Relaxed structures: Ag2SiTeO6

Biaxial strain was applied to Ag2SiTeO6 in the (0001) plane. Positive strain is tensile. The atoms and the rest of the lattice relaxed, so that the only stress is the imposed one.

Ag2SiTeO6 (R3), +1.2% biaxial strain in the (0001) plane, relaxed in LDA (VASP):
{"group": "R3", "cell": {"a": 5.027, "c": 16.383}, "sites": [["Ag", "3a", 0, 0, 0.1405], ["Ag", "3a", 0, 0, 0.8579], ["O", "9b", 0.0612, 0.7109, 0.27], ["O", "9b", 0.0645, 0.3589, 0.3972], ["Si", "3a", 0, 0, 0.664], ["Te", "3a", 0, 0, 0.3359]]}

Ag2SiTeO6 (R3), +2.4% biaxial strain in the (0001) plane, relaxed in LDA (VASP):
{"group": "R3", "cell": {"a": 5.087, "c": 16.162}, "sites": [["Ag", "3a", 0, 0, 0.138], ["Ag", "3a", 0, 0, 0.8599], ["O", "9b", 0.0635, 0.7132, 0.2693], ["O", "9b", 0.0673, 0.3588, 0.3981], ["Si", "3a", 0, 0, 0.664], ["Te", "3a", 0, 0, 0.3359]]}

Ag2SiTeO6 (R3), +3.6% biaxial strain in the (0001) plane, relaxed in LDA (VASP):
{"group": "R3", "cell": {"a": 5.147, "c": 15.921}, "sites": [["Ag", "3a", 0, 0, 0.138], ["Ag", "3a", 0, 0, 0.8649], ["O", "9b", 0.0172, 0.6183, 0.0648], ["O", "9b", 0.0256, 0.4031, 0.9342], ["Si", "3a", 0, 0, 0.336], ["Te", "3a", 0, 0, 0.664]]}

Ag2SiTeO6 (R3), +3.6% biaxial strain in the (0001) plane, other dimensions held, relaxed in LDA (VASP):
{"group": "R3", "cell": {"a": 5.147, "c": 16.586}, "sites": [["Ag", "3a", 0, 0, 0.1393], ["Ag", "3a", 0, 0, 0.8649], ["O", "9b", 0.0166, 0.6196, 0.0623], ["O", "9b", 0.025, 0.402, 0.9364], ["Si", "3a", 0, 0, 0.3354], ["Te", "3a", 0, 0, 0.6644]]}
